Crystal record: HfZrGe4 (Amm2)

This crystal was modelled from HfGe2 (Cmcm) by making a 1 + 1 superlattice of Hf and Zr (001) planes.

We optimised the atoms and lattice with plane-wave r2SCAN in VASP, keeping the symmetry. For comparison we relaxed it with PBEsol (GPAW) and the machine-learned potential PET-MAD-S 1.6.

Computing times, on virtual CPUs of a shared Intel Xeon server
Method | k-points | One run
r2SCAN (VASP) | 10×10×10 | not given
r2SCAN (GPAW) | 10×10×10 | 7.2 min on 8 CPUs
PBEsol (GPAW) | 10×10×10 | 2.2 min on 6 CPUs
MS2 (VASP) | 10×10×10 | not given
PET-MAD-S 1.6 | n/a | under 1 s on 1 CPU
One run is the wall time to compute the 6-atom cell from scratch, at fixed geometry with those k-points, plus any analysis of its bands, orbitals and charges, which differs between methods.

The density of states is a broadened average over interpolated bands, and can be 20% or more from the value at the Fermi level itself. The k-mesh alone can make changes of about 3% in the density of states, so its trend here is hardly resolved.

Property | r2SCAN | PBEsol | PET-MAD-S 1.6
Formation energy (eV/atom) | −0.558 | −0.639 | −0.555
Volume per atom (Å³) | 17.97 | 17.60 | 18.03
Bulk modulus (GPa) | n/a | n/a | 103
Density of states within 0.4 eV of E_F (states/eV per atom) | 0.28 | 0.29 | n/a

It has no band gap in r2SCAN, and the states at the Fermi level are mainly Ge p, Zr d and Hf d.

At 0 K, PET-MAD-S 1.6 finds no imaginary vibration in a supercell of 24 atoms.

The crystal is orthorhombic (Amm2). Its primitive cell in extended XYZ format, in Å:
6
Lattice="0 0 -3.7551 0.9451 -3.677 0 -6.8525 -3.7214 0" pbc="T T T"
Ge -5.504 -5.335 -2.816
Ge -0.361 -2.053 -0.939
Ge -3.203 -2.783 -2.816
Ge -2.739 -4.624 -0.939
Zr -0.618 -4.079 -2.816
Hf -5.298 -3.322 -0.939